Tetragonal WPt2Al from first principles

WPt2Al was built from WRh2Al (P4/mmm) by replacing Rh by Pt.

Method
VASP relaxed the cell in PBEsol, with PBE PAW potentials (Al, W_sv, Pt), a 500 eV cutoff, Gaussian smearing of 0.1 eV. A copy was also relaxed with the machine-learned potential PET-OMAD-S and TM (VASP).

Computing times, on virtual CPUs of a shared Intel Xeon server
Method | k-points | One run
PBEsol (VASP) | 12×12×5 | 31 s on 1 CPU
r2SCAN (VASP) | 12×12×5 | 2.5 min on 1 CPU
TM (VASP) | 12×12×5 | 2.9 min on 1 CPU
HSE06 (VASP) | 12×12×6 | 18 min on 16 CPUs
PET-OMAD-S | n/a | under 1 s on 1 CPU
One run is the wall time to compute the 4-atom cell from scratch, at fixed geometry with those k-points, plus any analysis of its bands, orbitals and charges, which differs between methods. HSE06 (VASP) takes its exact exchange from every second k-point along each axis.

The thermal expansion is from quasi-harmonic theory to first order, for the perfect crystal. Against 85 measured crystals, PBEsol's mean coefficient was typically 8% off in insulators and 12% in metals, mostly too low, and one time in ten a quarter off or more. The phonons were computed in supercells, with k-meshes of their own and a smearing of 0.3 eV. The heat capacity is that of harmonic phonons and any free electrons at the static lattice, with the work of expansion. Against 97 measured crystals, PBEsol's heat capacity was typically 1.5% off, and one time in ten 5% or more. TM is Tao and Mo's meta-GGA, which comes from an expansion of the density matrix.

Properties
Property | Method and value
Formation energy (eV/atom) | PBEsol gives −0.544, PET-OMAD-S gives −0.547, TM gives −0.495
Volume per atom (Å³) | PBEsol gives 14.65, PET-OMAD-S gives 14.61, TM gives 14.67
Mean linear thermal expansion coefficient at 300 K (10⁻⁶/K) | PBEsol gives 10.02
Heat capacity at constant pressure at 300 K (J/(K·mol of atoms)) | PBEsol gives 24.6

It has no band gap in PBEsol, and the states at the Fermi level are mainly W d and Pt d. It has none in HSE06 either.

Stability
At 0 K, PBEsol finds no imaginary vibration at the zone centre, though r2SCAN in the program VASP finds a vibration that is very soft or unstable.

Structure
The crystal is tetragonal (P4/mmm). Its primitive cell in extended XYZ format, in Å:
4
Lattice="2.7565 0 0 0 2.7565 0 0 0 7.7138" pbc="T T T"
Al 1.378 1.378 3.857
Pt 0 0 2.013
Pt 0 0 5.701
W 1.378 1.378 0